Relaxed structures: Ti2HfCN2

In Ti2HfCN2, every Ti atom was replaced by Al, Cr, Zr or Mo. Each began in the structure of Ti2HfCN2, and the atoms and the lattice relaxed within its symmetry.

Cr2HfCN2 (I4/mmm), spin-polarized, not the ground state, unstable to distortion according to a learned potential, relaxed in PBEsol (VASP):
{"group": "I4/mmm", "cell": {"a": 3.084, "c": 12.487}, "sites": [["C", "2a", 0, 0, 0], ["Cr", "4e", 0, 0, 0.1686], ["Hf", "2b", 0, 0, 0.5], ["N", "4e", 0, 0, 0.3251]]}
